Relaxed structures: In2ZrF6

In In2ZrF6, every F atom was replaced by H, Cl or Br. Each began in the structure of In2ZrF6, and the atoms and the lattice relaxed within its symmetry.

In2ZrF6 (P-3m1), relaxed in LDA (GPAW):
{"group": "P-3m1", "cell": {"a": 5.902, "c": 4.713}, "sites": [["F", "6i", 0.1603, 0.3205, 0.7614], ["In", "2d", "1/3", "2/3", 0.3919], ["Zr", "1a", 0, 0, 0]]}

In2ZrF6 (P-3m1), relaxed in vdW-DF3-opt2 (Quantum ESPRESSO):
{"group": "P-3m1", "cell": {"a": 6.149, "c": 4.847}, "sites": [["F", "6i", 0.1572, 0.3144, 0.7646], ["In", "2d", "1/3", "2/3", 0.3937], ["Zr", "1a", 0, 0, 0]]}

In2ZrH6 (P-3m1), unstable to distortion according to a learned potential, relaxed in rVV10 (our DFT code) (doubtful: it relaxed to a cell whose proportions differ from the given one's by over 8%):
{"group": "P-3m1", "cell": {"a": 5.661, "c": 3.749}, "sites": [["H", "6i", 0.184, 0.3679, 0.7492], ["In", "2d", "1/3", "2/3", 0.171], ["Zr", "1a", 0, 0, 0]]}

In2ZrCl6 (P-3m1), relaxed in rVV10 (our DFT code):
{"group": "P-3m1", "cell": {"a": 7.046, "c": 5.721}, "sites": [["Cl", "6i", 0.1689, 0.3378, 0.756], ["In", "2d", "1/3", "2/3", 0.2304], ["Zr", "1a", 0, 0, 0]]}

In2ZrCl6 (P-3m1), relaxed in LDA (GPAW):
{"group": "P-3m1", "cell": {"a": 6.822, "c": 5.512}, "sites": [["Cl", "6i", 0.1706, 0.3411, 0.7526], ["In", "2d", "1/3", "2/3", 0.2063], ["Zr", "1a", 0, 0, 0]]}

In2ZrBr6 (P-3m1), unstable to distortion according to a learned potential, relaxed in rVV10 (our DFT code):
{"group": "P-3m1", "cell": {"a": 7.431, "c": 6.055}, "sites": [["Br", "6i", 0.1697, 0.3394, 0.7513], ["In", "2d", "1/3", "2/3", 0.1827], ["Zr", "1a", 0, 0, 0]]}

In2ZrBr6 (P-3m1), unstable to distortion according to a learned potential, relaxed in LDA (GPAW):
{"group": "P-3m1", "cell": {"a": 7.203, "c": 5.88}, "sites": [["Br", "6i", 0.1704, 0.3408, 0.7489], ["In", "2d", "1/3", "2/3", 0.1572], ["Zr", "1a", 0, 0, 0]]}

In2ZrBr6 (P-3m1), unstable to distortion according to a learned potential, relaxed in vdW-DF3-opt2 (Quantum ESPRESSO):
{"group": "P-3m1", "cell": {"a": 7.394, "c": 6.065}, "sites": [["Br", "6i", 0.1687, 0.3375, 0.7534], ["In", "2d", "1/3", "2/3", 0.1713], ["Zr", "1a", 0, 0, 0]]}
